Relaxed structures: NbWMo

Films of NbWMo were cut with (100) or (110) faces. Each has the bulk's composition, and bare surfaces. The in-plane lattice was held at the bulk's, and all atoms relaxed.

NbWMo (I4mm), relaxed in r2SCAN:
{"group": "I4mm", "cell": {"a": 3.196, "c": 9.644}, "sites": [["Mo", "2a", 0, 0, 0.3306], ["Nb", "2a", 0, 0, 0.9998], ["W", "2a", 0, 0, 0.6717]]}

NbWMo (I4mm), relaxed in r2SCAN+SOC:
{"group": "I4mm", "cell": {"a": 3.196, "c": 9.644}, "sites": [["Mo", "2a", 0, 0, 0.3307], ["Nb", "2a", 0, 0, 0.9998], ["W", "2a", 0, 0, 0.6718]]}

The (100) surface of NbWMo (I4mm), 11.1 Å film, relaxed in r2SCAN:
21
Lattice="3.1961 0 0 0 9.6444 0 0 0 22.5266" pbc="T T F"
Nb 1.598 4.788 6.386
Mo 1.598 1.987 6.595
W 1.598 7.687 6.659
Nb 0 9.635 7.949
W 0 3.215 8.103
Mo 0 6.393 8.103
Mo 1.598 1.615 9.662
Nb 1.598 4.825 9.694
W 1.598 8.008 9.669
Nb 0 0.009 11.263
W 0 3.16 11.263
Mo 0 6.465 11.263
Nb 1.598 4.825 12.833
Mo 1.598 1.615 12.865
W 1.598 8.008 12.858
W 0 3.215 14.423
Mo 0 6.393 14.424
Nb 0 9.635 14.577
Mo 1.598 1.987 15.932
W 1.598 7.687 15.867
Nb 1.598 4.788 16.141

The (100) surface of NbWMo (I4mm), 11.1 Å film, relaxed in PBEsol:
21
Lattice="3.1757 0 0 0 9.5753 0 0 0 22.5266" pbc="T T F"
Nb 1.588 4.773 6.425
Mo 1.588 1.922 6.638
W 1.588 7.654 6.687
Nb 0 9.571 7.971
W 0 3.193 8.116
Mo 0 6.349 8.126
Mo 1.588 1.599 9.673
Nb 1.588 4.788 9.697
W 1.588 7.957 9.679
Nb 0 0.01 11.263
W 0 3.145 11.263
Mo 0 6.413 11.263
Nb 1.588 4.788 12.829
W 1.588 7.957 12.847
Mo 1.588 1.599 12.854
W 0 3.193 14.41
Mo 0 6.349 14.401
Nb 0 9.571 14.556
W 1.588 7.654 15.839
Mo 1.588 1.922 15.889
Nb 1.588 4.773 16.101

The (100) surface of NbWMo (I4mm), 11.1 Å film, relaxed in r2SCAN+SOC:
21
Lattice="3.1964 0 0 0 9.644 0 0 0 22.5266" pbc="T T F"
Nb 1.598 4.773 6.389
Mo 1.598 1.987 6.593
W 1.598 7.705 6.663
Nb 0 9.636 7.95
W 0 3.213 8.107
Mo 0 6.392 8.098
Mo 1.598 1.614 9.662
Nb 1.598 4.827 9.693
W 1.598 8.005 9.667
Nb 0 0.008 11.263
W 0 3.159 11.263
Mo 0 6.465 11.263
Nb 1.598 4.827 12.834
Mo 1.598 1.614 12.864
W 1.598 8.005 12.86
W 0 3.213 14.42
Mo 0 6.392 14.429
Nb 0 9.636 14.576
Mo 1.598 1.987 15.934
W 1.598 7.705 15.864
Nb 1.598 4.773 16.138

The (110) surface of NbWMo (I4mm), 11.2 Å film, relaxed in r2SCAN:
15
Lattice="4.52 0 0 -2.26 4.8222 0 0 0 21.9818" pbc="T T F"
Nb 2.26 0.006 6.443
W 0 1.676 6.603
Mo 2.26 3.163 6.558
W 2.26 1.648 8.729
Mo 0 3.197 8.73
Nb 2.26 4.818 8.718
Nb 2.26 0.001 10.991
W 0 1.651 10.991
Mo 2.26 3.194 10.991
W 2.26 1.648 13.252
Mo 0 3.197 13.252
Nb 2.26 4.818 13.264
W 0 1.676 15.379
Mo 2.26 3.163 15.424
Nb 2.26 0.006 15.538

The (110) surface of NbWMo (I4mm), 11.2 Å film, relaxed in PBEsol:
15
Lattice="4.4911 0 0 -2.2455 4.7876 0 0 0 21.9818" pbc="T T F"
Nb 2.246 0.007 6.475
W 0 1.662 6.627
Mo 2.246 3.144 6.592
W 2.246 1.63 8.746
Mo 0 3.179 8.746
Nb 2.246 4.783 8.732
Nb 2.246 0.001 10.991
W 0 1.634 10.991
Mo 2.246 3.174 10.991
W 2.246 1.63 13.235
Mo 0 3.179 13.236
Nb 2.246 4.783 13.249
W 0 1.662 15.355
Mo 2.246 3.144 15.39
Nb 2.246 0.007 15.507

The (110) surface of NbWMo (I4mm), 11.2 Å film, relaxed in r2SCAN+SOC:
15
Lattice="4.5204 0 0 -2.2602 4.822 0 0 0 21.9818" pbc="T T F"
Nb 2.26 0.004 6.443
W 0 1.676 6.604
Mo 2.26 3.164 6.556
W 2.26 1.648 8.728
Mo 0 3.198 8.73
Nb 2.26 4.817 8.718
Nb 2.26 0 10.991
W 0 1.65 10.991
Mo 2.26 3.194 10.991
W 2.26 1.648 13.254
Mo 0 3.198 13.252
Nb 2.26 4.817 13.264
W 0 1.676 15.378
Mo 2.26 3.164 15.426
Nb 2.26 0.004 15.539
